Relaxed structures: LaPd2Ga2

Films of LaPd2Ga2 with (100) faces were cut to different thicknesses. Each has the bulk's composition, and bare surfaces. The in-plane lattice was held at the bulk's, and all atoms relaxed.

LaPd2Ga2 (P4/nmm), relaxed in r2SCAN (VASP):
{"group": "P4/nmm", "origin": 2, "cell": {"a": 4.438, "c": 9.963}, "sites": [["Ga", "2b", 0.25, 0.75, 0.5], ["Ga", "2c", 0.25, 0.25, 0.1219], ["La", "2c", 0.25, 0.25, 0.7505], ["Pd", "2a", 0.25, 0.75, 0], ["Pd", "2c", 0.25, 0.25, 0.3723]]}

LaPd2Ga2 (P4/nmm), relaxed in PBEsol (GPAW):
{"group": "P4/nmm", "origin": 2, "cell": {"a": 4.403, "c": 9.887}, "sites": [["Ga", "2b", 0.25, 0.75, 0.5], ["Ga", "2c", 0.25, 0.25, 0.1233], ["La", "2c", 0.25, 0.25, 0.7512], ["Pd", "2a", 0.25, 0.75, 0], ["Pd", "2c", 0.25, 0.25, 0.373]]}

The (100) surface of LaPd2Ga2 (P4/nmm), 4.4 Å film, relaxed in r2SCAN (VASP):
10
Lattice="4.4374 0 0 0 9.9654 0 0 0 15.196" pbc="T T F"
Ga 0 1.17 6.254
Ga 2.219 5.03 6.447
Pd 0 3.684 6.51
Pd 2.219 0.062 6.697
La 0 7.549 6.817
La 2.219 2.417 8.379
Pd 0 9.903 8.499
Ga 0 4.935 8.749
Pd 2.219 6.281 8.686
Ga 2.219 8.795 8.942

The (100) surface of LaPd2Ga2 (P4/nmm), 4.4 Å film, relaxed in PBEsol (GPAW):
10
Lattice="4.4026 0 0 0 9.8881 0 0 0 15.196" pbc="T T F"
Ga 0 1.157 6.237
Pd 0 3.652 6.525
Ga 2.201 4.972 6.458
Pd 2.201 0.022 6.692
La 0 7.518 6.842
La 2.201 2.371 8.354
Pd 0 9.866 8.504
Ga 0 4.916 8.738
Pd 2.201 6.236 8.671
Ga 2.201 8.731 8.959

The (100) surface of LaPd2Ga2 (P4/nmm), 6.6 Å film, relaxed in r2SCAN (VASP):
15
Lattice="4.4374 0 0 0 9.9654 0 0 0 17.392" pbc="T T F"
Ga 0 1.149 6.331
Ga 2.219 4.935 6.538
Pd 2.219 0.113 6.64
Pd 0 3.642 6.584
La 0 7.56 6.693
La 2.219 2.429 8.696
Ga 0 4.984 8.696
Pd 2.219 6.314 8.696
Ga 2.219 8.77 8.696
Pd 0 9.941 8.696
La 0 7.56 10.699
Pd 2.219 0.113 10.752
Pd 0 3.642 10.808
Ga 2.219 4.935 10.854
Ga 0 1.149 11.061

The (100) surface of LaPd2Ga2 (P4/nmm), 6.6 Å film, relaxed in PBEsol (GPAW):
15
Lattice="4.4026 0 0 0 9.8881 0 0 0 17.392" pbc="T T F"
Ga 0 1.152 6.338
Ga 2.201 4.89 6.525
Pd 0 3.625 6.58
Pd 2.201 0.108 6.652
La 0 7.499 6.722
La 2.201 2.412 8.696
Ga 0 4.939 8.696
Pd 2.201 6.246 8.696
Ga 2.201 8.689 8.696
Pd 0 9.88 8.696
Pd 2.201 0.108 10.74
La 0 7.499 10.67
Pd 0 3.625 10.812
Ga 2.201 4.89 10.867
Ga 0 1.152 11.054

The (100) surface of LaPd2Ga2 (P4/nmm), 8.8 Å film, relaxed in r2SCAN (VASP):
20
Lattice="4.4374 0 0 0 9.9654 0 0 0 19.588" pbc="T T F"
Ga 0 1.227 6.341
Ga 2.219 4.972 6.424
Pd 0 3.731 6.528
Pd 2.219 0.146 6.712
La 0 7.532 6.742
La 2.219 2.485 8.628
Pd 2.219 6.277 8.62
Pd 0 9.929 8.606
Ga 0 4.964 8.754
Ga 2.219 8.751 8.791
Ga 0 1.215 10.797
Ga 2.219 5.001 10.834
Pd 2.219 0.036 10.982
Pd 0 3.688 10.968
La 0 7.48 10.96
La 2.219 2.434 12.846
Pd 0 9.819 12.876
Pd 2.219 6.234 13.06
Ga 0 4.994 13.164
Ga 2.219 8.739 13.247

The (100) surface of LaPd2Ga2 (P4/nmm), 8.8 Å film, relaxed in PBEsol (GPAW):
20
Lattice="4.4026 0 0 0 9.8881 0 0 0 19.588" pbc="T T F"
Ga 0 1.222 6.365
Ga 2.201 4.913 6.42
Pd 0 3.704 6.539
Pd 2.201 0.118 6.735
La 0 7.474 6.778
La 2.201 2.458 8.636
Pd 2.201 6.206 8.61
Pd 0 9.847 8.612
Ga 0 4.915 8.76
Ga 2.201 8.661 8.817
Ga 0 1.227 10.771
Ga 2.201 4.974 10.828
Pd 2.201 0.041 10.976
Pd 0 3.682 10.978
La 0 7.43 10.952
La 2.201 2.414 12.81
Pd 0 9.77 12.853
Pd 2.201 6.184 13.049
Ga 0 4.975 13.168
Ga 2.201 8.666 13.223
